AuPd2In2 (I4mm)

This crystal was derived from AuCu2In2 (Fmm2; itself made from In by substitution) by replacing Cu by Pd.

How was it computed?
r2SCAN: meta-GGA DFT (our DFT code), gave the structure
HSE06: hybrid DFT (our DFT code), relaxed for itself
PBEsol: plane-wave DFT (our DFT code), relaxed for itself
PET-OMat-S: machine-learned potential, relaxed for itself

Computing times, on virtual CPUs of a shared AMD EPYC server
Method | k-points | One run
r2SCAN (our DFT code) | 11×11×11 | 86 s on 1 CPU
PBEsol (our DFT code) | 11×11×11 | 53 s on 1 CPU
rMS-RPBEl (VASP) | 11×11×11 | not given
r2SCAN (our DFT code, second run) | 11×11×11 | 2.4 min on 1 CPU
HSE06 (our DFT code) | 9×9×9 | 71 s on 8 CPUs
PET-OMat-S | n/a | under 1 s on 1 CPU
One run is the wall time to compute the 5-atom cell from scratch, at fixed geometry with those k-points, plus any analysis of its bands, orbitals and charges, which differs between methods.

The cell's proportions changed by 40% as it relaxed. HSE06 tends to make a metal's bands too wide and its moments too large, so a GGA is often nearer to measurement. The density of states is a broadened average over interpolated bands, and can be 20% or more from the value at the Fermi level itself.

Where are the atoms?
The crystal is tetragonal (I4mm). Its primitive cell in fractional coordinates:
a, b, c = 3.619, 3.619, 7.529 Å; α, β, γ = 103.91°, 76.09°, 90°
Pd 0.0039 0.9961 0.9922
Pd 0.3922 0.6078 0.2156
In 0.8187 0.1813 0.3625
In 0.1905 0.8095 0.619
Au 0.5947 0.4053 0.8106

What is known of its stability?
At 0 K, PET-OMat-S finds no imaginary vibration in a supercell of 20 atoms.

What does the calculation predict?
Method | Formation energy (eV/atom) | Volume per atom (Å³) | Bulk modulus (GPa) | Density of states at E_F (states/eV per atom)
r2SCAN | −0.276 | 18.55 | n/a | 0.37
HSE06 | −0.357 | 18.63 | n/a | 0.33
PBEsol | −0.239 | 18.02 | n/a | 0.39
PET-OMat-S | −0.250 | 19.10 | 87 | n/a

It has no band gap in r2SCAN, and the states at the Fermi level are mainly In p and Pd d. It has none in HSE06 either.